Tetragonal LiAg2MnO3 from first principles

The starting structure is that of Li3MnO3 (P42/mnm), with the Li on one of its sites replaced by Ag.

VASP relaxed the atoms and the lattice in PBE+U, with PBE PAW potentials (Li_sv, O, Mn_pv, Ag), a 520 eV cutoff, Gaussian smearing of 0.05 eV, U = 3.9 eV on Mn d and 3×3×5 k-points along the computed cell's own vectors. r2SCAN was run once at that geometry, with no U, from the same starting spins. The spins are collinear and spin–orbit coupling is left out, so no moment has an orbital part. An atom's moment is the part within a sphere round it, so the atoms' moments needn't add up to the cell's. In a test, such moments on V to Ni lay typically 0.2 to 0.4 μB from measured ordered moments. In a test, a search of spin orders like the one below ended with antiparallel spins for three in four known antiferromagnets, and with parallel ones for seven in eight ferromagnets.

Computing times, on virtual CPUs of a shared Intel Xeon server
Method | k-points | Work | Runs | Total CPU time
PBE+U (VASP) | 3×3×5 | 1 cell of 28 atoms, relaxed | 7 | 2.9 h
r2SCAN (VASP) | 3×3×5 | 1 cell of 28 atoms, fixed geometry | 1 | 55 min
A total includes any relaxation, mostly from another method's geometry, and further runs for band edges, spin states, other properties or references, whose cells and meshes can differ.

A machine-learned potential finds that the relaxed structure, once disturbed, distorts and gains about 10 meV per atom or more. The PBE+U formation energy is against the pure elements, each relaxed by the same method but with no U on Mn. It includes the fitted corrections of Wang et al. (2021) that the Materials Project uses: −0.687 eV for each O and −1.668 eV for each Mn. In a test on known compounds, such values lay typically 0.05 eV per atom from measured enthalpies, and over 0.18 in one case of ten. It doesn't show whether the crystal is stable against other compounds.

The crystal is tetragonal (P42/mnm). Its 28-atom cell in JSON:
{"lattice_angstrom": [[9.5765, 0.0, 0.0], [0.0, 9.5765, 0.0], [0.0, 0.0, 4.2172]], "species": ["Li", "Li", "Li", "Li", "O", "O", "O", "O", "O", "O", "O", "O", "O", "O", "O", "O", "Mn", "Mn", "Mn", "Mn", "Ag", "Ag", "Ag", "Ag", "Ag", "Ag", "Ag", "Ag"], "fractional": [[0.8207, 0.8207, 0.5], [0.3207, 0.6793, 0.0], [0.6793, 0.3207, 0.0], [0.1793, 0.1793, 0.5], [0.905, 0.905, 0.0], [0.405, 0.595, 0.5], [0.595, 0.405, 0.5], [0.095, 0.095, 0.0], [0.3081, 0.887, 0.0], [0.613, 0.8081, 0.5], [0.113, 0.6919, 0.0], [0.8081, 0.613, 0.5], [0.1919, 0.387, 0.5], [0.887, 0.3081, 0.0], [0.387, 0.1919, 0.5], [0.6919, 0.113, 0.0], [0.3933, 0.3933, 0.5], [0.8933, 0.1067, 0.0], [0.1067, 0.8933, 0.0], [0.6067, 0.6067, 0.5], [0.6046, 0.8523, 0.0], [0.3523, 0.8954, 0.5], [0.8523, 0.6046, 0.0], [0.1046, 0.6477, 0.5], [0.8954, 0.3523, 0.5], [0.1477, 0.3954, 0.0], [0.6477, 0.1046, 0.5], [0.3954, 0.1477, 0.0]]}

Spin moments in μB, in the same order of atoms:
PBE+U: 0.00 0.00 0.00 0.00 0.00 0.00 0.00 0.00 0.01 0.02 0.02 0.01 −0.01 −0.02 −0.02 −0.01 3.83 3.83 −3.83 −3.83 −0.02 −0.04 −0.04 −0.02 0.02 0.04 0.04 0.02
r2SCAN: 0.00 0.00 0.00 0.00 0.00 0.00 0.00 0.00 −0.02 −0.01 −0.01 −0.02 0.02 0.01 0.01 0.02 3.64 3.64 −3.64 −3.64 −0.03 −0.05 −0.05 −0.03 0.03 0.05 0.05 0.03

Net spin moment of the 28-atom cell: PBE+U gives 0.00 μB, r2SCAN gives 0.00 μB
Formation energy: PBE+U gives −1.190 eV/atom
Volume: PBE+U gives 13.81 Å³ per atom

In PBE+U the state given has antiparallel spins that cancel, and a gap at the computed k-points. Its spins started with sizes of 5 μB on Mn. The crystal was first relaxed from a start with parallel spins, and two other patterns of signs were then tried at that geometry. The lower lay 6 meV per atom of Mn below the first state, so it was relaxed in its turn and is the one given. The first had parallel spins, with a net moment of 15.98 μB for this cell. So small a difference leaves the true order open. The relaxation kept the symmetry of the atoms and their starting spins. Any distortions of under 0.02 Å were then averaged out.